Computed properties of Lu2Co3NiSi4 (Ibam)

Lu2Co3NiSi4 was built from YbNi2Si2 (I4/mmm) by replacing 75% of the Ni by Co in an ordered pattern, then replacing Yb by Lu, then rearranging the Co and Ni atoms into a pattern of space group Ibam.

The geometry is from r2SCAN (our DFT code, 500 eV cutoff) under symmetry constraints. Single-point runs followed with the hybrid HSE06 (our DFT code). Values from PBEsol (our DFT code) and the machine-learned potential PET-OMat-S follow a separate relaxation.

Computing times, on virtual CPUs of a shared AMD EPYC server
Method | k-points | One run
r2SCAN (our DFT code) | 6×6×6 | 2.4 min on 2 CPUs
r2SCAN (VASP) | 6×6×6 | not given
PBEsol (our DFT code) | 6×6×6 | 2.7 min on 1 CPU
r2SCAN+rVV10 (our DFT code) | 6×6×6 | 84 s on 2 CPUs
HSE06 (our DFT code) | 6×6×6 | 4.1 min on 16 CPUs
HISS (our DFT code) | 6×6×6 | 2.7 min on 16 CPUs
PET-OMat-S | n/a | under 1 s on 1 CPU
One run is the wall time to compute the 20-atom cell from scratch, at fixed geometry with those k-points, plus any analysis of its bands, orbitals and charges, which differs between methods.

The properties listed below are for a state with no moment on Co or Ni. HSE06 tends to make a metal's bands too wide and its moments too large, so a GGA is often nearer to measurement. The density of states is a broadened average over interpolated bands, and can be 20% or more from the value at the Fermi level itself. The k-mesh alone can make changes of about 3% in the density of states, so its trend here is hardly resolved.

{"space_group": "Ibam (No. 72)", "abc_angstrom": [5.395, 10.751, 9.632], "angles": [90, 90, 90], "sites": [["Si", "16k", 0.2537, 0.126, 0.1253], ["Co", "8g", 0, 0.2489, 0.25], ["Co", "4b", 0, 0.5, 0.25], ["Ni", "4a", 0, 0, 0.25], ["Lu", "8j", 0.2502, 0.3746, 0]]}

At 0 K, PET-OMat-S finds no imaginary vibration in a supercell of 40 atoms. In r2SCAN another ordering, of space group Ibam, lies 7 meV/atom lower.

Property | r2SCAN | HSE06 | PBEsol | PET-OMat-S
Formation energy (eV/atom) | −0.774 | n/a | −0.873 | −0.812
Volume per atom (Å³) | 13.97 | n/a | 13.80 | 14.28
Bulk modulus (GPa) | n/a | n/a | n/a | 146
Density of states within 0.4 eV of E_F (states/eV per atom) | 0.58 | 0.36 | 0.64 | n/a

It has no band gap in r2SCAN. It has none in HSE06 or HISS either.